Relaxed structures: In5GaAlP7

Biaxial strain was applied to In5GaAlP7 in the (0001) plane. Positive strain is tensile. Indices refer to the conventional cell of the ordered crystal (R3m). The atoms and the rest of the lattice relaxed, so that the only stress is the imposed one.

In5GaAlP7 (R3m), relaxed in PBEsol (VASP):
{"group": "R3m", "cell": {"a": 4.07, "c": 69.919}, "sites": [["Al", "3a", 0, 0, 0.4297], ["Ga", "3a", 0, 0, 0.8561], ["In", "3a", 0, 0, 0.0008], ["In", "3a", 0, 0, 0.143], ["In", "3a", 0, 0, 0.285], ["In", "3a", 0, 0, 0.5692], ["In", "3a", 0, 0, 0.7167], ["P", "3a", 0, 0, 0.0371], ["P", "3a", 0, 0, 0.1794], ["P", "3a", 0, 0, 0.3213], ["P", "3a", 0, 0, 0.4634], ["P", "3a", 0, 0, 0.6055], ["P", "3a", 0, 0, 0.7532], ["P", "3a", 0, 0, 0.8897]]}

In5GaAlP7 (R3m), -2.4% biaxial strain in the (0001) plane, relaxed in r2SCAN (VASP):
{"group": "R3m", "cell": {"a": 3.987, "c": 71.134}, "sites": [["Al", "3a", 0, 0, 0.57], ["Ga", "3a", 0, 0, 0.1438], ["In", "3a", 0, 0, 0.2829], ["In", "3a", 0, 0, 0.4306], ["In", "3a", 0, 0, 0.7147], ["In", "3a", 0, 0, 0.8567], ["In", "3a", 0, 0, 0.9988], ["P", "3a", 0, 0, 0.1107], ["P", "3a", 0, 0, 0.2469], ["P", "3a", 0, 0, 0.3949], ["P", "3a", 0, 0, 0.537], ["P", "3a", 0, 0, 0.679], ["P", "3a", 0, 0, 0.8209], ["P", "3a", 0, 0, 0.9631]]}

In5GaAlP7 (R3m), -2.4% biaxial strain in the (0001) plane, relaxed in PBEsol (VASP):
{"group": "R3m", "cell": {"a": 3.973, "c": 70.928}, "sites": [["Al", "3a", 0, 0, 0.4299], ["Ga", "3a", 0, 0, 0.8562], ["In", "3a", 0, 0, 0.0012], ["In", "3a", 0, 0, 0.1434], ["In", "3a", 0, 0, 0.2853], ["In", "3a", 0, 0, 0.5695], ["In", "3a", 0, 0, 0.7171], ["P", "3a", 0, 0, 0.0368], ["P", "3a", 0, 0, 0.1792], ["P", "3a", 0, 0, 0.3209], ["P", "3a", 0, 0, 0.4631], ["P", "3a", 0, 0, 0.6051], ["P", "3a", 0, 0, 0.753], ["P", "3a", 0, 0, 0.8893]]}

In5GaAlP7 (R3m), -1.2% biaxial strain in the (0001) plane, relaxed in r2SCAN (VASP):
{"group": "R3m", "cell": {"a": 4.036, "c": 70.662}, "sites": [["Al", "3a", 0, 0, 0.4299], ["Ga", "3a", 0, 0, 0.8562], ["In", "3a", 0, 0, 0.001], ["In", "3a", 0, 0, 0.1431], ["In", "3a", 0, 0, 0.2852], ["In", "3a", 0, 0, 0.5693], ["In", "3a", 0, 0, 0.7169], ["P", "3a", 0, 0, 0.037], ["P", "3a", 0, 0, 0.1792], ["P", "3a", 0, 0, 0.3211], ["P", "3a", 0, 0, 0.4632], ["P", "3a", 0, 0, 0.6053], ["P", "3a", 0, 0, 0.7532], ["P", "3a", 0, 0, 0.8895]]}

In5GaAlP7 (R3m), -1.2% biaxial strain in the (0001) plane, relaxed in PBEsol (VASP):
{"group": "R3m", "cell": {"a": 4.022, "c": 70.414}, "sites": [["Al", "3a", 0, 0, 0.4298], ["Ga", "3a", 0, 0, 0.8561], ["In", "3a", 0, 0, 0.001], ["In", "3a", 0, 0, 0.1432], ["In", "3a", 0, 0, 0.2852], ["In", "3a", 0, 0, 0.5693], ["In", "3a", 0, 0, 0.7169], ["P", "3a", 0, 0, 0.037], ["P", "3a", 0, 0, 0.1793], ["P", "3a", 0, 0, 0.3211], ["P", "3a", 0, 0, 0.4632], ["P", "3a", 0, 0, 0.6053], ["P", "3a", 0, 0, 0.7531], ["P", "3a", 0, 0, 0.8895]]}

In5GaAlP7 (R3m), +1.2% biaxial strain in the (0001) plane, relaxed in r2SCAN (VASP):
{"group": "R3m", "cell": {"a": 4.134, "c": 69.748}, "sites": [["Al", "3a", 0, 0, 0.4297], ["Ga", "3a", 0, 0, 0.856], ["In", "3a", 0, 0, 0.0007], ["In", "3a", 0, 0, 0.1427], ["In", "3a", 0, 0, 0.2849], ["In", "3a", 0, 0, 0.569], ["In", "3a", 0, 0, 0.7165], ["P", "3a", 0, 0, 0.0372], ["P", "3a", 0, 0, 0.1794], ["P", "3a", 0, 0, 0.3214], ["P", "3a", 0, 0, 0.4635], ["P", "3a", 0, 0, 0.6056], ["P", "3a", 0, 0, 0.7534], ["P", "3a", 0, 0, 0.8899]]}

In5GaAlP7 (R3m), +1.2% biaxial strain in the (0001) plane, relaxed in PBEsol (VASP):
{"group": "R3m", "cell": {"a": 4.119, "c": 69.441}, "sites": [["Al", "3a", 0, 0, 0.5704], ["Ga", "3a", 0, 0, 0.144], ["In", "3a", 0, 0, 0.2835], ["In", "3a", 0, 0, 0.4309], ["In", "3a", 0, 0, 0.7151], ["In", "3a", 0, 0, 0.8572], ["In", "3a", 0, 0, 0.9993], ["P", "3a", 0, 0, 0.1101], ["P", "3a", 0, 0, 0.2467], ["P", "3a", 0, 0, 0.3944], ["P", "3a", 0, 0, 0.5365], ["P", "3a", 0, 0, 0.6786], ["P", "3a", 0, 0, 0.8205], ["P", "3a", 0, 0, 0.9628]]}

In5GaAlP7 (R3m), +2.4% biaxial strain in the (0001) plane, relaxed in r2SCAN (VASP):
{"group": "R3m", "cell": {"a": 4.183, "c": 69.321}, "sites": [["Al", "3a", 0, 0, 0.5704], ["Ga", "3a", 0, 0, 0.144], ["In", "3a", 0, 0, 0.2837], ["In", "3a", 0, 0, 0.4311], ["In", "3a", 0, 0, 0.7153], ["In", "3a", 0, 0, 0.8574], ["In", "3a", 0, 0, 0.9995], ["P", "3a", 0, 0, 0.1099], ["P", "3a", 0, 0, 0.2466], ["P", "3a", 0, 0, 0.3942], ["P", "3a", 0, 0, 0.5364], ["P", "3a", 0, 0, 0.6784], ["P", "3a", 0, 0, 0.8205], ["P", "3a", 0, 0, 0.9627]]}

In5GaAlP7 (R3m), +2.4% biaxial strain in the (0001) plane, relaxed in PBEsol (VASP):
{"group": "R3m", "cell": {"a": 4.168, "c": 68.985}, "sites": [["Al", "3a", 0, 0, 0.5705], ["Ga", "3a", 0, 0, 0.144], ["In", "3a", 0, 0, 0.2837], ["In", "3a", 0, 0, 0.4311], ["In", "3a", 0, 0, 0.7153], ["In", "3a", 0, 0, 0.8574], ["In", "3a", 0, 0, 0.9995], ["P", "3a", 0, 0, 0.1099], ["P", "3a", 0, 0, 0.2466], ["P", "3a", 0, 0, 0.3942], ["P", "3a", 0, 0, 0.5363], ["P", "3a", 0, 0, 0.6784], ["P", "3a", 0, 0, 0.8204], ["P", "3a", 0, 0, 0.9627]]}

In5GaAlP7 (R3m), +2.4% biaxial strain in the (0001) plane, other dimensions held, relaxed in r2SCAN (VASP):
{"group": "R3m", "cell": {"a": 4.183, "c": 70.224}, "sites": [["Al", "3a", 0, 0, 0.5703], ["Ga", "3a", 0, 0, 0.1438], ["In", "3a", 0, 0, 0.2836], ["In", "3a", 0, 0, 0.431], ["In", "3a", 0, 0, 0.7152], ["In", "3a", 0, 0, 0.8573], ["In", "3a", 0, 0, 0.9994], ["P", "3a", 0, 0, 0.11], ["P", "3a", 0, 0, 0.2467], ["P", "3a", 0, 0, 0.3943], ["P", "3a", 0, 0, 0.5365], ["P", "3a", 0, 0, 0.6785], ["P", "3a", 0, 0, 0.8206], ["P", "3a", 0, 0, 0.9628]]}

In5GaAlP7 (R3m), +2.4% biaxial strain in the (0001) plane, other dimensions held, relaxed in PBEsol (VASP):
{"group": "R3m", "cell": {"a": 4.168, "c": 69.919}, "sites": [["Al", "3a", 0, 0, 0.5704], ["Ga", "3a", 0, 0, 0.1439], ["In", "3a", 0, 0, 0.2836], ["In", "3a", 0, 0, 0.4309], ["In", "3a", 0, 0, 0.7152], ["In", "3a", 0, 0, 0.8573], ["In", "3a", 0, 0, 0.9994], ["P", "3a", 0, 0, 0.11], ["P", "3a", 0, 0, 0.2467], ["P", "3a", 0, 0, 0.3943], ["P", "3a", 0, 0, 0.5364], ["P", "3a", 0, 0, 0.6785], ["P", "3a", 0, 0, 0.8205], ["P", "3a", 0, 0, 0.9628]]}
